Relaxed structures: AgCu4Al3

The amount of Au in AgCu4Al3 was varied, by putting it in place of one Cu atom (next to 6 Al and 6 Cu) in cells of 32 and 8 atoms. In each cell the atoms and the lattice relaxed.

AgCu4Al3 (P3m1), relaxed in optB88-vdW (VASP):
{"group": "P3m1", "cell": {"a": 2.793, "c": 16.899}, "sites": [["Ag", "1a", 0, 0, 0.3639], ["Al", "1a", 0, 0, 0.8826], ["Al", "1b", "1/3", "2/3", 0.502], ["Al", "1c", "2/3", "1/3", 0.6402], ["Cu", "1b", "1/3", "2/3", 0.2323], ["Cu", "1b", "1/3", "2/3", 0.7622], ["Cu", "1b", "1/3", "2/3", 0.9998], ["Cu", "1c", "2/3", "1/3", 0.117]]}

AgCu4Al3 (P3m1), relaxed in GAM (VASP):
{"group": "P3m1", "cell": {"a": 2.772, "c": 17.354}, "sites": [["Ag", "1a", 0, 0, 0.3709], ["Al", "1a", 0, 0, 0.8782], ["Al", "1b", "1/3", "2/3", 0.5065], ["Al", "1c", "2/3", "1/3", 0.636], ["Cu", "1b", "1/3", "2/3", 0.2374], ["Cu", "1b", "1/3", "2/3", 0.7573], ["Cu", "1b", "1/3", "2/3", 0.9966], ["Cu", "1c", "2/3", "1/3", 0.1172]]}

AgCu4Al3 (P3m1), relaxed in r2SCAN+SOC (our DFT code):
{"group": "P3m1", "cell": {"a": 2.751, "c": 16.79}, "sites": [["Ag", "1a", 0, 0, 0.3639], ["Al", "1a", 0, 0, 0.8826], ["Al", "1b", "1/3", "2/3", 0.502], ["Al", "1c", "2/3", "1/3", 0.6398], ["Cu", "1b", "1/3", "2/3", 0.0004], ["Cu", "1b", "1/3", "2/3", 0.2323], ["Cu", "1b", "1/3", "2/3", 0.7616], ["Cu", "1c", "2/3", "1/3", 0.1174]]}

AgCu4Al3 (P3m1), relaxed in HSE06 (our DFT code):
{"group": "P3m1", "cell": {"a": 2.782, "c": 16.956}, "sites": [["Ag", "1a", 0, 0, 0.3656], ["Al", "1a", 0, 0, 0.8816], ["Al", "1b", "1/3", "2/3", 0.5028], ["Al", "1c", "2/3", "1/3", 0.6391], ["Cu", "1b", "1/3", "2/3", 0.234], ["Cu", "1b", "1/3", "2/3", 0.7605], ["Cu", "1b", "1/3", "2/3", 0.999], ["Cu", "1c", "2/3", "1/3", 0.1174]]}

Au substituting for Cu (next to 6 Al and 6 Cu) in AgCu4Al3 (P3m1), 6.25% Au, relaxed in r2SCAN (our DFT code):
{"group": "P3m1", "cell": {"a": 5.513, "c": 16.98}, "sites": [["Ag", "1b", "1/3", "2/3", 0.3609], ["Ag", "3d", 0.3332, 0.1666, 0.3622], ["Al", "1a", 0, 0, 0.5005], ["Al", "1b", "1/3", "2/3", 0.8848], ["Al", "1c", "2/3", "1/3", 0.6381], ["Al", "3d", 0.1694, 0.3387, 0.6368], ["Al", "3d", 0.3382, 0.1691, 0.8869], ["Al", "3d", 0.5002, 0.0004, 0.4988], ["Au", "1a", 0, 0, 0.7618], ["Cu", "1a", 0, 0, 0.0019], ["Cu", "1a", 0, 0, 0.2322], ["Cu", "1c", "2/3", "1/3", 0.1181], ["Cu", "3d", 0.0026, 0.5013, 0.0029], ["Cu", "3d", 0.1661, 0.3322, 0.1186], ["Cu", "3d", 0.5002, 0.0005, 0.7626], ["Cu", "3d", 0.5006, 0.0012, 0.2319]]}

Au substituting for Cu (next to 6 Al and 6 Cu) in AgCu4Al3 (P3m1), 6.25% Au, relaxed in PBEsol (our DFT code):
{"group": "P3m1", "cell": {"a": 5.495, "c": 16.947}, "sites": [["Ag", "1b", "1/3", "2/3", 0.3598], ["Ag", "3d", 0.3331, 0.1666, 0.3611], ["Al", "1a", 0, 0, 0.4984], ["Al", "1b", "1/3", "2/3", 0.8855], ["Al", "1c", "2/3", "1/3", 0.6388], ["Al", "3d", 0.1693, 0.3387, 0.6369], ["Al", "3d", 0.3381, 0.1691, 0.8879], ["Al", "3d", 0.5002, 0.0004, 0.4965], ["Au", "1a", 0, 0, 0.7627], ["Cu", "1a", 0, 0, 0.0027], ["Cu", "1a", 0, 0, 0.2322], ["Cu", "1c", "2/3", "1/3", 0.1184], ["Cu", "3d", 0.003, 0.5015, 0.0037], ["Cu", "3d", 0.1661, 0.3321, 0.119], ["Cu", "3d", 0.5002, 0.0005, 0.7636], ["Cu", "3d", 0.5007, 0.0014, 0.2319]]}

Au substituting for Cu (next to 6 Al and 6 Cu) in AgCu4Al3 (P3m1), 6.25% Au, relaxed in GAM (VASP):
{"group": "P3m1", "cell": {"a": 5.565, "c": 17.449}, "sites": [["Ag", "1b", "1/3", "2/3", 0.3695], ["Ag", "3d", 0.3332, 0.1666, 0.3699], ["Al", "1a", 0, 0, 0.5049], ["Al", "1b", "1/3", "2/3", 0.8794], ["Al", "1c", "2/3", "1/3", 0.6343], ["Al", "3d", 0.1691, 0.3383, 0.6326], ["Al", "3d", 0.338, 0.169, 0.8816], ["Al", "3d", 0.5004, 0.0008, 0.504], ["Au", "1a", 0, 0, 0.757], ["Cu", "1a", 0, 0, 0.2377], ["Cu", "1a", 0, 0, 0.9981], ["Cu", "1c", "2/3", "1/3", 0.1184], ["Cu", "3d", 0.0016, 0.5008, 0.9988], ["Cu", "3d", 0.1663, 0.3326, 0.1186], ["Cu", "3d", 0.5001, 0.0001, 0.7573], ["Cu", "3d", 0.5001, 0.0001, 0.2375]]}

Au substituting for Cu (next to 6 Al and 6 Cu) in AgCu4Al3 (P3m1), 6.25% Au, relaxed in r2SCAN+SOC (our DFT code):
{"group": "P3m1", "cell": {"a": 5.512, "c": 16.967}, "sites": [["Ag", "1b", "1/3", "2/3", 0.3609], ["Ag", "3d", 0.3332, 0.1666, 0.3624], ["Al", "1a", 0, 0, 0.5006], ["Al", "1b", "1/3", "2/3", 0.8848], ["Al", "1c", "2/3", "1/3", 0.6379], ["Al", "3d", 0.1693, 0.3386, 0.6369], ["Al", "3d", 0.338, 0.169, 0.8867], ["Al", "3d", 0.5002, 0.0003, 0.4989], ["Au", "1a", 0, 0, 0.7617], ["Cu", "1a", 0, 0, 0.0019], ["Cu", "1a", 0, 0, 0.2323], ["Cu", "1c", "2/3", "1/3", 0.1181], ["Cu", "3d", 0.0024, 0.5012, 0.0028], ["Cu", "3d", 0.1661, 0.3322, 0.1186], ["Cu", "3d", 0.5003, 0.0005, 0.7625], ["Cu", "3d", 0.5006, 0.0013, 0.232]]}

Au substituting for Cu (next to 6 Al and 6 Cu) in AgCu4Al3 (P3m1), 6.25% Au, relaxed in HSE06 (our DFT code):
{"group": "P3m1", "cell": {"a": 5.57, "c": 17.141}, "sites": [["Ag", "1b", "1/3", "2/3", 0.3626], ["Ag", "3d", 0.3331, 0.1666, 0.3644], ["Al", "1a", 0, 0, 0.5015], ["Al", "1b", "1/3", "2/3", 0.884], ["Al", "1c", "2/3", "1/3", 0.6369], ["Al", "3d", 0.1695, 0.3391, 0.6366], ["Al", "3d", 0.3379, 0.169, 0.8853], ["Al", "3d", 0.5002, 0.0005, 0.4992], ["Au", "1a", 0, 0, 0.7604], ["Cu", "1a", 0, 0, 0.0001], ["Cu", "1a", 0, 0, 0.2342], ["Cu", "1c", "2/3", "1/3", 0.118], ["Cu", "3d", 0.002, 0.501, 0.0012], ["Cu", "3d", 0.1662, 0.3324, 0.1184], ["Cu", "3d", 0.5003, 0.0006, 0.7618], ["Cu", "3d", 0.5005, 0.001, 0.2339]]}

Au substituting for Cu (next to 6 Al and 6 Cu) in AgCu4Al3 (P3m1), 25% Au, relaxed in r2SCAN (our DFT code):
8
Lattice="2.827 0 0 -1.4135 2.4483 0 0 0 16.9499" pbc="T T T"
Cu 0 1.632 0.138
Cu 1.414 0.816 2.057
Cu 0 1.632 3.939
Ag 0 0 6.104
Al 0 1.632 8.365
Al 1.414 0.816 10.633
Au 0 1.632 12.925
Al 0 0 15.164

Au substituting for Cu (next to 6 Al and 6 Cu) in AgCu4Al3 (P3m1), 25% Au, relaxed in PBEsol (our DFT code):
8
Lattice="2.8174 0 0 -1.4087 2.4399 0 0 0 16.8988" pbc="T T T"
Cu 0 1.627 0.149
Cu 1.409 0.813 2.058
Cu 0 1.627 3.932
Ag 0 0 6.074
Al 0 1.627 8.308
Al 1.409 0.813 10.6
Au 0 1.627 12.895
Al 0 0 15.131

Au substituting for Cu (next to 6 Al and 6 Cu) in AgCu4Al3 (P3m1), 25% Au, relaxed in optB88-vdW (VASP):
8
Lattice="2.8729 0 0 -1.4364 2.488 0 0 0 17.0195" pbc="T T T"
Cu 0 1.659 0.129
Cu 1.436 0.829 2.061
Cu 0 1.659 3.955
Ag 0 0 6.129
Al 0 1.659 8.393
Al 1.436 0.829 10.679
Au 0 1.659 12.991
Al 0 0 15.232

Au substituting for Cu (next to 6 Al and 6 Cu) in AgCu4Al3 (P3m1), 25% Au, relaxed in GAM (VASP):
8
Lattice="2.8348 0 0 -1.4174 2.455 0 0 0 17.611" pbc="T T T"
Cu 0 1.637 0.051
Cu 1.417 0.818 2.121
Cu 0 1.637 4.183
Ag 0 0 6.477
Al 0 1.637 8.797
Al 1.417 0.818 11.021
Au 0 1.637 13.345
Al 0 0 15.643

Au substituting for Cu (next to 6 Al and 6 Cu) in AgCu4Al3 (P3m1), 25% Au, relaxed in r2SCAN+SOC (our DFT code):
8
Lattice="2.8252 0 0 -1.4126 2.4467 0 0 0 16.9353" pbc="T T T"
Cu 0 1.631 0.133
Cu 1.413 0.816 2.054
Cu 0 1.631 3.937
Ag 0 0 6.103
Al 0 1.631 8.362
Al 1.413 0.816 10.63
Au 0 1.631 12.912
Al 0 0 15.143

Au substituting for Cu (next to 6 Al and 6 Cu) in AgCu4Al3 (P3m1), 25% Au, relaxed in HSE06 (our DFT code):
8
Lattice="2.8457 0 0 -1.4228 2.4644 0 0 0 17.1542" pbc="T T T"
Cu 0 1.643 0.094
Cu 1.423 0.821 2.07
Cu 0 1.643 4.013
Ag 0 0 6.214
Al 0 1.643 8.493
Al 1.423 0.821 10.781
Au 0 1.643 13.067
Al 0 0 15.309
